Relaxed structures: Mo2Ru3

Biaxial strain was applied to Mo2Ru3 in the (10-10) plane. Positive strain is tensile. Indices refer to the conventional cell of the ordered crystal (R-3m). On the cubic axes of the simpler crystal in which Mo and Ru aren't told apart, (10-10) is of the type {211}. The atoms and the rest of the lattice relaxed, so that the only stress is the imposed one.

Mo2Ru3 (R-3m), relaxed in PBE (VASP):
{"group": "R-3m", "cell": {"a": 2.746, "c": 33.658}, "sites": [["Mo", "6c", 0, 0, 0.4005], ["Ru", "3a", 0, 0, 0], ["Ru", "6c", 0, 0, 0.1997]]}

Mo2Ru3 (R-3m), -2% biaxial strain in the (10-10) plane, relaxed in PBE (VASP):
{"group": "C2/m", "cell": {"a": 4.844, "b": 2.691, "c": 11.129, "beta": 98.94}, "sites": [["Mo", "4i", 0.0996, 0.5, 0.7985], ["Ru", "2a", 0, 0, 0], ["Ru", "4i", 0.1991, 0, 0.5995]]}

Mo2Ru3 (R-3m), -1% biaxial strain in the (10-10) plane, relaxed in PBE (VASP):
{"group": "C2/m", "cell": {"a": 4.799, "b": 2.719, "c": 11.229, "beta": 98.48}, "sites": [["Mo", "4i", 0.0993, 0.5, 0.7985], ["Ru", "2a", 0, 0, 0], ["Ru", "4i", 0.1994, 0, 0.5993]]}

Mo2Ru3 (R-3m), +1% biaxial strain in the (10-10) plane, relaxed in PBE (VASP):
{"group": "C2/m", "cell": {"a": 4.713, "b": 2.773, "c": 11.43, "beta": 97.56}, "sites": [["Mo", "4i", 0.1001, 0.5, 0.7987], ["Ru", "2a", 0, 0, 0], ["Ru", "4i", 0.1995, 0, 0.5984]]}

Mo2Ru3 (R-3m), +2% biaxial strain in the (10-10) plane, relaxed in PBE (VASP):
{"group": "C2/m", "cell": {"a": 4.669, "b": 2.801, "c": 11.527, "beta": 96.94}, "sites": [["Mo", "4i", 0.1021, 0.5, 0.799], ["Ru", "2a", 0, 0, 0], ["Ru", "4i", 0.1985, 0, 0.5975]]}

Mo2Ru3 (R-3m), +2% biaxial strain in the (10-10) plane, other dimensions held, relaxed in PBE (VASP):
{"group": "C2/m", "cell": {"a": 4.756, "b": 2.801, "c": 11.552, "beta": 97.89}, "sites": [["Mo", "4i", 0.0998, 0.5, 0.7985], ["Ru", "2a", 0, 0, 0], ["Ru", "4i", 0.2004, 0, 0.5988]]}
